Hexagonal Nb4ZnSiC2 from first principles

This crystal was derived from Nb4ZnAlC2 (P-6m2) by replacing Al by Si.

The DFT code relaxed the cell in PBEsol, with the DFT code's soft PAW datasets, plane waves to 420 eV, Gaussian smearing of 0.1 eV. A copy was also relaxed with the hybrid HSE06.

Computing times, on virtual CPUs of a shared AMD EPYC server
Method | k-points | One run
PBEsol | 13×13×3 | 24 s on 1 CPU
r2SCAN | 13×13×3 | 53 s on 1 CPU
HSE06 | 11×11×3 | 33 s on 6 CPUs
HSEsol | 11×11×3 | 44 s on 4 CPUs
One run is the wall time to compute the 8-atom cell from scratch, at fixed geometry with those k-points, plus any analysis of its bands, orbitals and charges, which differs between methods.

The formation energy's elemental references include diamond-cubic C. The resistivity is only the part that phonons cause in a perfect, ordered crystal, by the Boltzmann equation with harmonic phonons and no thermal expansion. In tests, half of 74 compounds measured 1.1 to 2 times r2SCAN's value, or 1.2 to 2.1 times PBEsol's, in part from their defects. A quarter measured more, carbides often several times as much, and a few about a third less than was computed. The mean over directions is the inverse of the mean conductivity, and is near a polycrystal's value. HSE06 tends to make a metal's bands too wide and its moments too large, so a GGA is often nearer to measurement.

The crystal is hexagonal (P-6m2). Its primitive cell in POSCAR format:
Nb4ZnSiC2
1.0
3.1628 0 0
-1.5814 2.7391 0
0 0 12.8965
C Si Zn Nb
2 1 1 4
Direct
0.6667 0.3333 0.256
0.6667 0.3333 0.744
0.3333 0.6667 0.5
0 0 0
0 0 0.3509
0 0 0.6491
0.3333 0.6667 0.1672
0.3333 0.6667 0.8328

At 0 K, PBEsol finds no imaginary vibration in a supercell of 400 atoms, though the machine-learned potential SevenNet-0 finds it unstable, with imaginary vibration in a supercell of 32 atoms (down to 111i cm⁻¹).

Formation energy (eV/atom): PBEsol gives −0.529, HSE06 gives −0.580
Volume per atom (Å³): PBEsol gives 13.97, HSE06 gives 14.14
Resistivity from phonons at 300 K (mean over directions), in μΩ cm: PBEsol gives 69.7
Bulk modulus (GPa): PBEsol gives 190

It has no band gap in PBEsol, and the states at the Fermi level are mainly Nb d. It has none in HSE06 or HSEsol either.